Relaxed structures: GaAl2AsSb2

In GaAl2AsSb2, one Sb atom in 8 (next to 1 Al and 3 Ga) was replaced by Se, Sn or Te. All runs used one cell of 24 atoms, in which the atoms and the lattice relaxed.

GaAl2AsSb2 (P3m1), relaxed in PBE+D3(BJ) (CP2K):
{"group": "P3m1", "cell": {"a": 4.247, "c": 10.37}, "sites": [["Al", "1a", 0, 0, 0.3202], ["Al", "1c", "2/3", "1/3", 0.0132], ["As", "1c", "2/3", "1/3", 0.2516], ["Ga", "1b", "1/3", "2/3", 0.6663], ["Sb", "1a", 0, 0, 0.5765], ["Sb", "1b", "1/3", "2/3", 0.9222]]}

Se substituting for Sb (next to 1 Al and 3 Ga) in GaAl2AsSb2 (P3m1), 1 in 8, spin-polarized, relaxed in PBE+D3(BJ) (CP2K):
{"group": "P3m1", "cell": {"a": 8.491, "c": 10.318}, "sites": [["Al", "1a", 0, 0, 0.3276], ["Al", "1c", "2/3", "1/3", 0.0066], ["Al", "3d", 0.1656, 0.3311, 0.017], ["Al", "3d", 0.5005, 0.0009, 0.3158], ["As", "1c", "2/3", "1/3", 0.2472], ["As", "3d", 0.1652, 0.3304, 0.2562], ["Ga", "1b", "1/3", "2/3", 0.6718], ["Ga", "3d", 0.3326, 0.1663, 0.6644], ["Sb", "1b", "1/3", "2/3", 0.929], ["Sb", "3d", 0.0035, 0.5017, 0.5735], ["Sb", "3d", 0.3296, 0.1648, 0.921], ["Se", "1a", 0, 0, 0.5739]]}

Sn substituting for Sb (next to 1 Al and 3 Ga) in GaAl2AsSb2 (P3m1), 1 in 8, relaxed in PBE (VASP):
{"group": "P3m1", "cell": {"a": 8.54, "c": 10.582}, "sites": [["Al", "1a", 0, 0, 0.3186], ["Al", "1c", "2/3", "1/3", 0.0177], ["Al", "3d", 0.0009, 0.5004, 0.3207], ["Al", "3d", 0.1677, 0.3355, 0.0136], ["As", "1c", "2/3", "1/3", 0.2524], ["As", "3d", 0.1673, 0.3347, 0.2486], ["Ga", "1b", "1/3", "2/3", 0.6646], ["Ga", "3d", 0.3271, 0.1635, 0.6707], ["Sb", "1b", "1/3", "2/3", 0.9172], ["Sb", "3d", 0.3347, 0.1673, 0.9226], ["Sb", "3d", 0.5016, 0.0032, 0.5768], ["Sn", "1a", 0, 0, 0.5704]]}

Sn substituting for Sb (next to 1 Al and 3 Ga) in GaAl2AsSb2 (P3m1), 1 in 8, relaxed in PBE+D3(BJ) (CP2K):
{"group": "P3m1", "cell": {"a": 8.453, "c": 10.473}, "sites": [["Al", "1a", 0, 0, 0.3187], ["Al", "1c", "2/3", "1/3", 0.0183], ["Al", "3d", 0.001, 0.5005, 0.3206], ["Al", "3d", 0.1678, 0.3355, 0.0137], ["As", "1c", "2/3", "1/3", 0.2534], ["As", "3d", 0.1673, 0.3346, 0.2492], ["Ga", "1b", "1/3", "2/3", 0.6639], ["Ga", "3d", 0.3281, 0.164, 0.6703], ["Sb", "1b", "1/3", "2/3", 0.9171], ["Sb", "3d", 0.3348, 0.1674, 0.9228], ["Sb", "3d", 0.5015, 0.0031, 0.5761], ["Sn", "1a", 0, 0, 0.5705]]}
